Relaxed structures: ScNbInC

Films of ScNbInC with (10-10) faces were cut to different thicknesses. Each has the bulk's composition, and bare surfaces. The in-plane lattice was held at the bulk's, and all atoms relaxed.

The (10-10) surface of ScNbInC (P63mc), 5.6 Å film, relaxed in PBE:
16
Lattice="3.249 0 0 0 14.859 0 0 0 17.6896" pbc="T T F"
In 0 12.015 5.318
Sc 0 1.871 7.25
Nb 0 5.307 7.432
C 1.624 6.659 7.419
C 1.624 0.415 7.607
Sc 0 8.236 7.78
In 1.624 11.068 7.917
Nb 0 13.865 8.015
Nb 1.624 6.436 9.675
In 0 3.639 9.773
Sc 1.624 0.806 9.909
C 0 7.844 10.083
Nb 1.624 12.737 10.258
C 0 14.088 10.27
Sc 1.624 9.301 10.439
In 1.624 4.585 12.372

The (10-10) surface of ScNbInC (P63mc), 8.4 Å film, relaxed in PBE:
24
Lattice="3.249 0 0 0 14.859 0 0 0 20.5033" pbc="T T F"
In 0 11.398 6.406
Sc 0 1.324 6.669
Nb 0 5.918 6.807
C 1.624 7.128 7.303
C 1.624 0.106 7.487
Sc 0 8.52 8.17
Nb 0 13.811 8.408
In 0 3.684 8.534
In 1.624 11.265 9.152
Nb 1.624 6.175 9.364
Sc 1.624 1.276 9.511
C 0 7.405 10.157
C 0 14.834 10.346
Sc 1.624 8.706 10.992
Nb 1.624 13.604 11.139
In 1.624 3.835 11.351
In 0 11.113 11.969
Nb 0 6.381 12.095
Sc 0 1.091 12.333
C 1.624 7.536 13.016
C 1.624 14.558 13.201
Nb 0 13.348 13.696
Sc 0 8.753 13.834
In 0 3.969 14.097

The (10-10) surface of ScNbInC (P63mc), 11.3 Å film, relaxed in PBE:
32
Lattice="3.249 0 0 0 14.859 0 0 0 23.317" pbc="T T F"
In 0 11.317 6.464
Sc 0 1.217 6.599
Nb 0 6.045 6.801
C 1.624 7.225 7.337
C 1.624 0.017 7.447
In 0 3.689 8.326
Sc 0 8.564 8.269
Nb 0 13.76 8.417
In 1.624 11.244 9.234
Sc 1.624 1.28 9.4
Nb 1.624 6.172 9.361
C 0 7.357 10.222
C 0 14.854 10.3
Sc 1.624 8.653 11.118
In 1.624 3.792 11.249
Nb 1.624 13.685 11.181
Nb 0 6.256 12.136
In 0 11.222 12.068
Sc 0 1.224 12.199
C 1.624 7.424 13.017
C 1.624 14.786 13.095
Sc 0 8.71 13.917
Nb 0 13.601 13.956
In 0 3.814 14.083
Nb 1.624 6.331 14.9
Sc 1.624 1.134 15.048
In 1.624 11.118 14.991
C 0 7.447 15.87
C 0 14.655 15.98
Nb 1.624 13.475 16.516
Sc 1.624 8.647 16.718
In 1.624 3.888 16.853

The (10-10) surface of ScNbInC (P63mc), 14.1 Å film, relaxed in PBE:
40
Lattice="3.249 0 0 0 14.859 0 0 0 26.1307" pbc="T T F"
In 0 11.363 6.433
Sc 0 1.143 6.583
Nb 0 6.086 6.783
C 1.624 7.259 7.333
C 1.624 14.832 7.456
In 0 3.685 8.271
Sc 0 8.585 8.285
Nb 0 13.733 8.445
In 1.624 11.226 9.243
Nb 1.624 6.183 9.337
Sc 1.624 1.263 9.389
C 0 7.353 10.225
C 0 14.84 10.304
Sc 1.624 8.64 11.125
In 1.624 3.798 11.177
Nb 1.624 13.679 11.211
Nb 0 6.238 12.131
In 0 11.21 12.085
Sc 0 1.24 12.167
C 1.624 7.377 13.036
C 1.624 14.806 13.095
In 0 3.781 14.046
Sc 0 8.669 13.964
Nb 0 13.667 14
Nb 1.624 6.25 14.92
Sc 1.624 1.211 15.005
In 1.624 11.227 14.954
C 0 7.411 15.827
C 0 14.783 15.906
Sc 1.624 8.693 16.742
Nb 1.624 13.613 16.793
In 1.624 3.797 16.888
Nb 0 6.303 17.685
Sc 0 1.156 17.846
In 0 11.115 17.86
C 1.624 7.402 18.675
C 1.624 14.689 18.798
Nb 0 13.516 19.348
Sc 0 8.573 19.548
In 0 3.933 19.697
